Crystal record: KLaCd2O4 (P4/mmm)

The starting structure is that of SrFeO2 (P4/mmm), with Fe replaced by Cd and Sr replaced by equal parts of K and La in one ordered arrangement.

The geometry is from PBEsol (VASP, 520 eV cutoff) under symmetry constraints. Values from the machine-learned potential SevenNet-0 follow a separate relaxation.

Computing times, on virtual CPUs of a shared server
Method | k-points | One run
PBEsol (VASP) | 9×9×6 | 3 min on 2 CPUs
SevenNet-0 | n/a | under 1 s on 1 CPU
One run is the wall time to compute the 8-atom cell from scratch, at fixed geometry with those k-points, plus any analysis of its bands, orbitals and charges, which differs between methods.

A machine-learned potential finds that this structure, once disturbed, distorts and gains at least 9 meV per atom. The density of states is a broadened average over interpolated bands, and can be 20% or more from the value at the Fermi level itself.

The crystal is tetragonal (P4/mmm). Its primitive cell in POSCAR format:
KLaCd2O4
1.0
4.2961 0 0
0 0 -4.2961
0 6.9459 0
O K Cd La
4 1 2 1
Direct
0.5 0 0.7906
0 0.5 0.7906
0.5 0 0.2094
0 0.5 0.2094
0.5 0.5 0.5
0 0 0.7441
0 0 0.2559
0.5 0.5 0

Property | PBEsol | SevenNet-0
Formation energy (eV/atom) | −1.737 | −1.746
Volume per atom (Å³) | 16.02 | 16.84
Bulk modulus (GPa) | n/a | 50
Density of states at E_F (states/eV per atom) | 0.10 | n/a

It has no band gap in PBEsol.

At 0 K, SevenNet-0 finds it unstable, with imaginary vibration at the zone centre (down to 98i cm⁻¹).